Relaxed structures: Ru2RhCoAl4

Films of Ru2RhCoAl4 with (11-20) faces were cut to different thicknesses. Each has the bulk's composition, and bare surfaces. The in-plane lattice was held at the bulk's, and all atoms relaxed.

The (11-20) surface of Ru2RhCoAl4 (R3m), 4.2 Å film, spin-polarized, relaxed in PBEsol:
16
Lattice="7.2055 -0.0003 0 -2.4003 6.7919 0 0 0 15.0794" pbc="T T F"
Al 1.224 1.658 6.137
Al 5.866 3.399 6.334
Al 3.709 0.02 6.354
Rh 6.109 0.849 6.543
Ru 3.518 2.568 6.533
Al 3.61 5.104 6.522
Ru 1.043 4.192 6.734
Co -1.055 5.98 6.815
Ru 2.243 0.796 8.345
Co 0.145 2.584 8.264
Rh 4.909 4.245 8.536
Ru 2.318 5.964 8.547
Al 4.81 1.708 8.558
Al 7.066 0.003 8.745
Al 2.509 3.416 8.726
Al 0.024 5.054 8.942

The (11-20) surface of Ru2RhCoAl4 (R3m), 6.2 Å film, relaxed in PBEsol:
24
Lattice="7.2055 -0.0003 0 -2.4003 6.7919 0 0 0 17.1589" pbc="T T F"
Al 1.208 1.668 6.512
Ru 3.606 2.562 6.504
Al -1.196 3.418 6.49
Ru 1.172 4.227 6.515
Al 3.614 5.116 6.478
Al 1.175 6.782 6.487
Rh 6.041 0.869 6.565
Co -1.2 5.921 6.645
Al 0.009 0.021 8.579
Ru 2.379 0.837 8.579
Al 4.798 1.714 8.579
Co -0.006 2.559 8.579
Al 2.375 3.381 8.579
Rh 4.829 4.251 8.579
Al 0.02 5.065 8.579
Ru 2.412 5.939 8.579
Co -1.2 5.921 10.514
Rh 6.041 0.869 10.594
Al 1.208 1.668 10.647
Ru 1.172 4.227 10.643
Ru 3.606 2.562 10.655
Al -1.196 3.418 10.669
Al 3.614 5.116 10.681
Al 1.175 6.782 10.672

The (11-20) surface of Ru2RhCoAl4 (R3m), 8.3 Å film, relaxed in PBEsol:
32
Lattice="7.2055 -0.0003 0 -2.4003 6.7919 0 0 0 19.2383" pbc="T T F"
Rh 6.049 0.868 6.545
Al 1.211 1.673 6.509
Ru 3.61 2.566 6.503
Al -1.2 3.418 6.498
Ru 1.16 4.234 6.519
Al 3.615 5.114 6.473
Al 1.176 6.787 6.479
Co -1.198 5.918 6.626
Al 0.017 0.013 8.579
Ru 2.371 0.832 8.596
Al 4.8 1.704 8.559
Co -0.014 2.547 8.6
Al 2.374 3.379 8.567
Rh 4.837 4.258 8.615
Al 0.008 5.082 8.59
Ru 2.42 5.941 8.586
Rh 6.037 0.862 10.624
Al 1.208 1.686 10.648
Ru 1.171 4.228 10.642
Co -1.215 5.943 10.638
Ru 3.62 2.545 10.652
Al -1.183 3.409 10.659
Al 3.6 5.1 10.679
Al 1.173 6.775 10.671
Co 0.002 2.522 12.612
Al 0.001 0.022 12.74
Ru 2.36 0.838 12.719
Rh 4.849 4.263 12.693
Al 0.011 5.069 12.729
Ru 2.41 5.962 12.735
Al 4.815 1.718 12.766
Al 2.376 3.391 12.759

The (11-20) surface of Ru2RhCoAl4 (R3m), 10.4 Å film, relaxed in PBEsol:
40
Lattice="7.2055 -0.0003 0 -2.4003 6.7919 0 0 0 21.3177" pbc="T T F"
Rh 6.049 0.863 6.545
Al 1.209 1.676 6.517
Ru 3.61 2.563 6.501
Al -1.197 3.415 6.497
Ru 1.16 4.239 6.513
Al 3.617 5.11 6.481
Al 1.174 6.79 6.493
Co -1.198 5.922 6.621
Al 0.018 0.015 8.589
Ru 2.367 0.833 8.601
Al 4.804 1.703 8.564
Co -0.014 2.548 8.59
Al 2.371 3.381 8.562
Rh 4.841 4.257 8.603
Al 0.006 5.083 8.592
Ru 2.42 5.945 8.588
Rh 6.043 0.868 10.659
Al 1.201 1.694 10.659
Ru 3.624 2.555 10.659
Al -1.173 3.401 10.659
Ru 1.169 4.222 10.659
Al 3.601 5.098 10.659
Co -1.221 5.931 10.659
Al 1.171 6.776 10.659
Al 0.018 0.015 12.729
Ru 2.367 0.833 12.717
Co -0.014 2.548 12.728
Rh 4.841 4.257 12.715
Al 0.006 5.083 12.726
Ru 2.42 5.945 12.73
Al 4.804 1.703 12.754
Al 2.371 3.381 12.756
Co -1.198 5.922 14.697
Rh 6.049 0.863 14.773
Al 1.209 1.676 14.801
Ru 3.61 2.563 14.817
Al -1.197 3.415 14.82
Ru 1.16 4.239 14.805
Al 3.617 5.11 14.837
Al 1.174 6.79 14.825
